Relaxed structures: Fe3NiSi2

Films of Fe3NiSi2 with (010) faces were cut to different thicknesses. Each has the bulk's composition, and bare surfaces. Indices refer to the conventional cell of the ordered crystal (Amm2). On the tetragonal axes of the simpler crystal in which Ni and Fe aren't told apart, (010) is of the type {110}. The in-plane lattice was held at the bulk's, and all atoms relaxed.

The (010) surface of Fe3NiSi2 (Amm2), 3.9 Å film, spin-polarized, relaxed in PBEsol:
12
Lattice="8.4296 0 0 0 3.8859 0 0 0 14.9432" pbc="T T F"
Si 4.045 0 6.31
Si 0.108 1.943 6.285
Ni 7.305 0 6.488
Fe 5.429 1.943 6.51
Fe 2.774 1.943 6.747
Fe 1.413 0 6.764
Fe 5.628 0 8.179
Fe 6.989 1.943 8.196
Fe 1.214 1.943 8.433
Ni 3.091 0 8.456
Si 8.26 0 8.633
Si 4.323 1.943 8.658

The (010) surface of Fe3NiSi2 (Amm2), 5.8 Å film, spin-polarized, relaxed in PBEsol:
18
Lattice="8.4296 0 0 0 3.8859 0 0 0 16.8864" pbc="T T F"
Si 4.171 0 6.372
Si 8.422 1.943 6.37
Fe 1.404 0 6.527
Fe 2.769 1.943 6.535
Ni 7.177 0 6.599
Fe 5.548 1.943 6.586
Si 0.034 0 8.443
Ni 2.926 0 8.443
Fe 5.552 0 8.443
Fe 1.352 1.943 8.443
Si 4.186 1.943 8.443
Fe 7.047 1.943 8.443
Ni 7.177 0 10.287
Fe 5.548 1.943 10.3
Fe 1.404 0 10.359
Fe 2.769 1.943 10.351
Si 4.171 0 10.515
Si 8.422 1.943 10.517

The (010) surface of Fe3NiSi2 (Amm2), 7.8 Å film, spin-polarized, relaxed in PBEsol:
24
Lattice="8.4296 0 0 0 3.8859 0 0 0 18.8295" pbc="T T F"
Si 0.038 1.943 6.336
Si 4.121 0 6.362
Fe 1.417 0 6.542
Ni 7.227 0 6.585
Fe 2.763 1.943 6.564
Fe 5.489 1.943 6.578
Fe 5.559 0 8.36
Fe 7.032 1.943 8.391
Si 0.056 0 8.461
Ni 2.911 0 8.498
Fe 1.358 1.943 8.47
Si 4.174 1.943 8.48
Ni 7.126 0 10.332
Si 8.389 1.943 10.35
Si 4.271 0 10.369
Fe 2.817 1.943 10.438
Fe 5.573 1.943 10.36
Fe 1.345 0 10.47
Ni 3.013 0 12.244
Fe 5.632 0 12.287
Fe 1.275 1.943 12.251
Fe 6.978 1.943 12.265
Si 8.336 0 12.468
Si 4.253 1.943 12.494
